Relaxed structures: MgCd2HgSe4

Films of MgCd2HgSe4 with (010) faces were cut to different thicknesses. Each has the bulk's composition, and bare surfaces. Indices refer to the conventional cell of the ordered crystal (Cm). On the hexagonal axes of the simpler crystal in which Mg and Hg aren't told apart, (010) is of the type {11-20}. The in-plane lattice was held at the bulk's, and all atoms relaxed.

The (010) surface of MgCd2HgSe4 (Cm), 4.3 Å film, relaxed in PBEsol (VASP):
16
Lattice="7.3964 -0.0009 0 -2.5197 14.0094 0 0 0 15.1492" pbc="T T F"
Se 3.443 2.487 6.221
Se 3.464 12.991 6.246
Se 1.036 5.976 6.284
Se -1.411 9.529 6.341
Cd 3.872 0.13 7.212
Mg 1.428 3.663 7.225
Cd -1.058 7.14 7.271
Hg 3.817 10.617 7.291
Cd 0.202 0.135 7.879
Hg 5.076 3.612 7.858
Cd 2.612 7.134 7.937
Mg 0.169 10.667 7.924
Se -0.152 2.525 8.809
Se 4.723 5.986 8.903
Se 2.183 9.492 8.928
Se -0.224 12.98 8.865

The (010) surface of MgCd2HgSe4 (Cm), 6.4 Å film, relaxed in PBEsol (VASP):
24
Lattice="7.3964 -0.0009 0 -2.5197 14.0094 0 0 0 17.2984" pbc="T T F"
Se 3.588 2.615 6.277
Se 1.233 6.057 6.323
Se 3.647 13.174 6.322
Se -1.177 9.635 6.386
Cd 3.86 0.13 6.922
Mg 1.338 3.613 6.897
Cd -1.022 7.125 6.943
Hg 3.941 10.684 6.97
Se -0.189 2.593 8.649
Hg 4.502 3.293 8.649
Se 4.759 5.998 8.649
Cd 2.233 6.831 8.649
Se 2.265 9.509 8.649
Mg -0.17 10.384 8.649
Se -0.232 12.989 8.649
Cd 4.658 13.942 8.649
Hg 3.941 10.684 10.328
Cd 3.86 0.13 10.376
Mg 1.338 3.613 10.402
Cd -1.022 7.125 10.355
Se -1.177 9.635 10.912
Se 3.588 2.615 11.021
Se 1.233 6.057 10.976
Se 3.647 13.174 10.976

The (010) surface of MgCd2HgSe4 (Cm), 8.6 Å film, relaxed in PBEsol (VASP):
32
Lattice="7.3964 -0.0009 0 -2.5197 14.0094 0 0 0 19.4476" pbc="T T F"
Se 3.584 2.58 6.241
Se 1.193 6.036 6.265
Se -1.257 9.637 6.314
Se 3.628 13.136 6.28
Cd 3.926 0.159 7.083
Mg 1.472 3.677 7.115
Cd -0.979 7.183 7.053
Hg 3.906 10.682 7.109
Hg 4.814 3.431 8.369
Cd 2.32 6.949 8.426
Mg -0.164 10.438 8.47
Cd 4.784 13.943 8.472
Se 4.801 6.075 8.747
Se -0.074 2.576 8.792
Se 2.254 9.566 8.783
Se -0.152 13.005 8.784
Se 3.514 2.561 10.664
Se 1.107 6.001 10.664
Se -1.334 9.58 10.656
Se 3.542 13.079 10.7
Mg 1.095 3.433 10.978
Cd 6.044 6.939 10.975
Cd 1.06 13.954 11.022
Hg 3.554 10.435 11.079
Hg 5.166 3.678 12.339
Mg 0.212 10.682 12.333
Cd 0.281 0.178 12.395
Cd 2.666 7.163 12.364
Se 0.003 2.633 13.133
Se 4.888 6.131 13.168
Se 2.324 9.584 13.207
Se -0.067 13.04 13.183

The (010) surface of MgCd2HgSe4 (Cm), 10.7 Å film, relaxed in PBEsol (VASP):
40
Lattice="7.3964 -0.0009 0 -2.5197 14.0094 0 0 0 21.5968" pbc="T T F"
Se 3.628 2.622 6.255
Se 1.264 6.08 6.297
Se 3.673 13.185 6.295
Se -1.158 9.67 6.376
Cd 3.933 0.175 7.003
Mg 1.461 3.681 7.016
Cd -0.942 7.186 7.009
Hg 3.982 10.724 7.032
Hg 4.717 3.394 8.507
Cd 2.32 6.915 8.543
Mg -0.134 10.436 8.595
Cd 4.752 13.967 8.555
Se -0.1 2.602 8.681
Se 4.819 6.066 8.668
Se 2.294 9.56 8.658
Se -0.172 13.014 8.669
Se 3.538 2.592 10.798
Mg 1.079 3.441 10.798
Se 1.179 6.026 10.798
Cd 6.093 6.944 10.798
Se -1.249 9.604 10.798
Hg 3.611 10.447 10.798
Se 3.582 13.125 10.798
Cd 1.069 13.955 10.798
Se -0.1 2.602 12.915
Se 4.819 6.066 12.929
Se 2.294 9.56 12.939
Se -0.172 13.014 12.928
Mg -0.134 10.436 13.002
Cd 4.752 13.967 13.042
Hg 4.717 3.394 13.09
Cd 2.32 6.915 13.054
Cd 3.933 0.175 14.594
Mg 1.461 3.681 14.581
Cd -0.942 7.186 14.588
Hg 3.982 10.724 14.565
Se -1.158 9.67 15.22
Se 3.628 2.622 15.342
Se 1.264 6.08 15.3
Se 3.673 13.185 15.302
